Computed properties of AlInO2Cl2 (Pmm2)

This crystal was built from InOCl (Pmmn) by replacing 50% of the In by Al in an ordered pattern.

Method
HSE06+D3: hybrid DFT (VASP), gave the structure
r2SCAN+D3(BJ): meta-GGA DFT (our DFT code), relaxed for itself
r2SCAN+D3(BJ)+SOC: meta-GGA DFT (VASP), at the HSE06+D3 geometry

Computing times, on virtual CPUs of a shared AMD EPYC server
Method | k-points | One run
HSE06+D3 (VASP) | 5×4×2 | not given
r2SCAN+D3(BJ) (our DFT code) | 8×7×3 | 38 s on 1 CPU
r2SCAN+rVV10 (VASP) | 8×7×3 | not given
r2SCAN+D3(BJ)+SOC (VASP) | 8×7×3 | not given
DD-RSH-CAM (our DFT code) | 4×4×2 | 56 s on 1 CPU
RPA@r2SCAN (VASP) | n/a | not given
HSE06+BSE (VASP) | 8×7×4 | not given
One run is the wall time to compute the 6-atom cell from scratch, at fixed geometry with those k-points, plus any analysis of its bands, orbitals and charges, which differs between methods. One run of DD-RSH-CAM (our DFT code) leaves out the run for its permittivity. Semilocal runs correct the energies, forces and stresses of HSE06+D3 (VASP) for a coarse k-mesh, and a single run's time leaves them out. The time of a method with +BSE in its name includes its semilocal bands and screening, but not the run whose gap it borrows. The RPA's time for a cell covers about twenty starts of its program, on the primitive cell and several k-meshes, which count as one run.

HSE06+D3 (VASP): In tests on layered crystals, this functional mostly had a layer's own lattice within 1%, but put the layers 2 to 3% too far apart. The HSE06+D3 k-mesh is coarse, which can put its gap about 0.05 eV off.

Structure
The crystal is orthorhombic (Pmm2). Its primitive cell in fractional coordinates:
a, b, c = 3.31, 3.819, 8.269 Å; α, β, γ = 90°, 90°, 90°
O 0 0.5 0.062
O 0.5 0 0.9738
Cl 0 0.5 0.6587
Cl 0.5 0 0.3116
Al 0 0 0.1121
In 0.5 0.5 0.8819

Stability
At 0 K, HSE06+D3 finds no imaginary vibration at the zone centre, though the machine-learned potential SevenNet-l3i5+D3(BJ) finds it unstable, with imaginary vibration in a supercell of 48 atoms (down to 34i cm⁻¹). The RPA's numerical error is about 5 meV per atom in a crystal with a clear gap and 15 in one without (40 in a magnetic metal), or at times three times that, so it doesn't resolve smaller differences. In RPA@r2SCAN (VASP), at the HSE06+D3 geometry, this crystal's formation energy from the elements is −2.088 eV/atom.

Properties
Band gap (eV): HSE06+D3 gives 4.91, r2SCAN+D3(BJ) gives 3.94, r2SCAN+D3(BJ)+SOC gives 3.97
Formation energy (eV/atom): r2SCAN+D3(BJ) gives −2.095
Volume per atom (Å³): HSE06+D3 gives 17.42, r2SCAN+D3(BJ) gives 17.04
Harmonic-mean electron mass (m_e): r2SCAN+D3(BJ) gives 0.428
Harmonic-mean hole mass (m_e): r2SCAN+D3(BJ) gives 1.55
Highest TO phonon at Γ (cm⁻¹): HSE06+D3 gives 747, r2SCAN+D3(BJ) gives 744

In HSE06+D3 the gap is indirect. The hybrid DD-RSH-CAM in our DFT code disagrees on the band gap, giving 6.69 eV. Excitons were added by the Bethe-Salpeter equation (HSE06+BSE, in VASP), on r2SCAN bands moved rigidly to the gap of HSE06+D3. In tests, such excitons' binding energies lay 10 to 90% above those of published calculations. The ions are held still. In a polar crystal their screening weakens the real binding, at times severalfold if it is well under 1 eV. The equation's k-mesh and limited bands can put its refractive index 5% off, or 10% near the absorption edge. HSE06's gap is often 1 to 3 eV too narrow in a wide-gap crystal, and about 1 eV in a thin film, which puts the excitons too low by as much, and an index up to 15% too high. In HSE06+BSE, the lowest direct exciton's binding energy is 0.84 eV, the lowest bright exciton's energy is 4.36 eV and the mean refractive index at 589 nm is 1.91. The binding energy counts from the smallest direct gap, and that exciton is bright. The cohesive energies that follow leave out zero-point motion and spin-orbit coupling. Auxiliary-field quantum Monte Carlo (AFQMC, in our DFT code with VASP) gives a cohesive energy of 4.48 ± 0.09 eV/atom at the HSE06+D3 geometry, while PBEsol gives 4.61, r2SCAN gives 4.42, Hartree-Fock gives 2.89 and the RPA on Hartree-Fock's orbitals gives 4.14.